Relaxed structures: CoNi3Si8

A uniaxial stress strained CoNi3Si8 along [100]. Positive strain is tensile. Indices refer to the conventional cell of the ordered crystal (C2/m). On the cubic axes of the simpler crystal in which Co and Ni aren't told apart, [100] is of the type <211>. The atoms and the rest of the lattice relaxed, so that the only stress is the imposed one.

CoNi3Si8 (R-3m), relaxed in LDA (VASP):
{"group": "R-3m", "cell": {"a": 3.77, "c": 36.897}, "sites": [["Co", "3a", 0, 0, 0], ["Ni", "3b", 0, 0, 0.5], ["Ni", "6c", 0, 0, 0.2498], ["Si", "6c", 0, 0, 0.0611], ["Si", "6c", 0, 0, 0.1876], ["Si", "6c", 0, 0, 0.3137], ["Si", "6c", 0, 0, 0.4369]]}

CoNi3Si8 (started in R-3m), relaxed in r2SCAN+rVV10 (VASP):
{"group": "C2/m", "cell": {"a": 6.546, "b": 3.777, "c": 12.523, "beta": 100.02}, "sites": [["Co", "2a", 0, 0, 0], ["Ni", "2d", 0, 0.5, 0.5], ["Ni", "4i", 0.2499, 0.5, 0.2508], ["Si", "4i", 0.0607, 0, 0.183], ["Si", "4i", 0.0634, 0.5, 0.6893], ["Si", "4i", 0.1864, 0.5, 0.059], ["Si", "4i", 0.1876, 0, 0.5628]]}

CoNi3Si8 (R-3m), -2% uniaxial strain along [100], relaxed in LDA (VASP):
{"group": "C2/m", "cell": {"a": 6.401, "b": 3.801, "c": 12.57, "beta": 100.64}, "sites": [["Co", "2a", 0, 0, 0], ["Ni", "2d", 0, 0.5, 0.5], ["Ni", "4i", 0.2487, 0, 0.7495], ["Si", "4i", 0.0632, 0, 0.1825], ["Si", "4i", 0.0636, 0.5, 0.6887], ["Si", "4i", 0.1856, 0.5, 0.0596], ["Si", "4i", 0.1861, 0, 0.5634]]}

CoNi3Si8 (R-3m), -1% uniaxial strain along [100], relaxed in LDA (VASP):
{"group": "C2/m", "cell": {"a": 6.466, "b": 3.786, "c": 12.532, "beta": 100.37}, "sites": [["Co", "2a", 0, 0, 0], ["Ni", "2d", 0, 0.5, 0.5], ["Ni", "4i", 0.2494, 0, 0.7495], ["Si", "4i", 0.062, 0, 0.1828], ["Si", "4i", 0.0635, 0.5, 0.689], ["Si", "4i", 0.186, 0.5, 0.0593], ["Si", "4i", 0.1868, 0, 0.563]]}

CoNi3Si8 (R-3m), +1% uniaxial strain along [100], relaxed in LDA (VASP):
{"group": "C2/m", "cell": {"a": 6.597, "b": 3.752, "c": 12.457, "beta": 99.81}, "sites": [["Co", "2a", 0, 0, 0], ["Ni", "2d", 0, 0.5, 0.5], ["Ni", "4i", 0.2493, 0.5, 0.2505], ["Si", "4i", 0.0596, 0, 0.1835], ["Si", "4i", 0.063, 0.5, 0.6896], ["Si", "4i", 0.1869, 0.5, 0.0586], ["Si", "4i", 0.1885, 0, 0.5624]]}

CoNi3Si8 (R-3m), +2% uniaxial strain along [100], relaxed in LDA (VASP):
{"group": "C2/m", "cell": {"a": 6.662, "b": 3.737, "c": 12.427, "beta": 99.61}, "sites": [["Co", "2a", 0, 0, 0], ["Ni", "2d", 0, 0.5, 0.5], ["Ni", "4i", 0.2489, 0.5, 0.2505], ["Si", "4i", 0.0585, 0, 0.1837], ["Si", "4i", 0.0624, 0.5, 0.6899], ["Si", "4i", 0.1874, 0.5, 0.0584], ["Si", "4i", 0.1893, 0, 0.5621]]}

CoNi3Si8 (R-3m), +2% uniaxial strain along [100], relaxed in r2SCAN+rVV10 (VASP):
{"group": "C2/m", "cell": {"a": 6.677, "b": 3.747, "c": 12.465, "beta": 99.6}, "sites": [["Co", "2a", 0, 0, 0], ["Ni", "2d", 0, 0.5, 0.5], ["Ni", "4i", 0.2488, 0.5, 0.2507], ["Si", "4i", 0.0584, 0, 0.1836], ["Si", "4i", 0.0625, 0.5, 0.6898], ["Si", "4i", 0.1874, 0.5, 0.0585], ["Si", "4i", 0.1892, 0, 0.5622]]}

CoNi3Si8 (R-3m), +2% uniaxial strain along [100], other dimensions held, relaxed in LDA (VASP):
{"group": "C2/m", "cell": {"a": 6.662, "b": 3.769, "c": 12.499, "beta": 100.25}, "sites": [["Co", "2a", 0, 0, 0], ["Ni", "2d", 0, 0.5, 0.5], ["Ni", "4i", 0.2495, 0.5, 0.2504], ["Si", "4i", 0.0593, 0, 0.1837], ["Si", "4i", 0.062, 0.5, 0.69], ["Si", "4i", 0.1876, 0.5, 0.0583], ["Si", "4i", 0.1891, 0, 0.562]]}
